Triclinic CuGaCl3Br from first principles

CuGaCl3Br was built from AgGaCl3Br (P1) by replacing Ag by Cu.

How was it computed?
Structure relaxed by PBEsol in the program VASP. Also run on that structure: the hybrid HSE06 (VASP). Relaxed separately: r2SCAN (VASP).

Computing times, on virtual CPUs of a shared Intel Xeon server
Method | k-points | One run
PBEsol (VASP) | 5×5×5 | 3.8 min on 1 CPU
r2SCAN (VASP) | 5×5×5 | 2.5 min on 12 CPUs
HSE06 (VASP) | 3×3×3 | 2.4 min on 12 CPUs
DD-PBE0 (VASP) | 3×3×3 | 3.3 min on 12 CPUs
HSE06+BSE (VASP) | 5×5×5 | 60 min on 16 CPUs
One run is the wall time to compute the 6-atom cell from scratch, at fixed geometry with those k-points, plus any analysis of its bands, orbitals and charges, which differs between methods. One run of DD-PBE0 (VASP) leaves out the run for its permittivity. The time of a method with +BSE in its name includes its semilocal bands and screening, but not the run whose gap it borrows.

The formation energy's elemental references include the Br2 molecule.

Where are the atoms?
data_CuGaCl3Br
_symmetry_space_group_name_H-M 'P1'
_symmetry_Int_Tables_number 1
_cell_length_a 5.525
_cell_length_b 5.611
_cell_length_c 6.343
_cell_angle_alpha 114.8
_cell_angle_beta 115.64
_cell_angle_gamma 90.19
loop_
_atom_site_label
_atom_site_fract_x
_atom_site_fract_y
_atom_site_fract_z
Cl1 0.3542 0.8698 0.2546
Cl2 0.6139 0.655 0.7529
Cl3 0.1426 0.1013 0.7524
Ga1 0.251 0.7559 0.5037
Br1 0.8751 0.3869 0.2483
Cu1 0.9988 0.9968 0.9977

What does the calculation predict?
Property | PBEsol | HSE06 | r2SCAN
Band gap (eV) | 1.98 | 3.76 | 2.31
Formation energy (eV/atom) | −0.906 | n/a | n/a
Volume per atom (Å³) | 26.13 | n/a | 26.33
Mean static permittivity | 5.2 | n/a | n/a
Bulk modulus (GPa) | 8 | n/a | 11

In PBEsol the gap is direct; the valence edge is mainly Cu d. The hybrid DD-PBE0 in the program VASP disagrees on the band gap, giving 4.80 eV. The machine-learned potential SevenNet-l3i5 has no result, as it relaxes the parent to another structure. Excitons were added by the Bethe-Salpeter equation (HSE06+BSE, in VASP), on r2SCAN bands moved rigidly to the gap of HSE06. In tests, such excitons' binding energies lay 10 to 90% above those of published calculations. The ions are held still. In a polar crystal their screening weakens the real binding, at times severalfold if it is well under 1 eV. The equation's k-mesh and limited bands can put its refractive index 5% off, or 10% near the absorption edge. HSE06's gap is often 1 to 3 eV too narrow in a wide-gap crystal, and about 1 eV in a thin film, which puts the excitons too low by as much, and an index up to 15% too high. In HSE06+BSE, the lowest direct exciton's binding energy is 0.79 eV, the lowest bright exciton's energy is 2.96 eV and the mean refractive index at 589 nm is 1.98. The binding energy counts from the smallest direct gap, and that exciton is bright.

What is known of its stability?
At 0 K, PBEsol finds no imaginary vibration at the zone centre.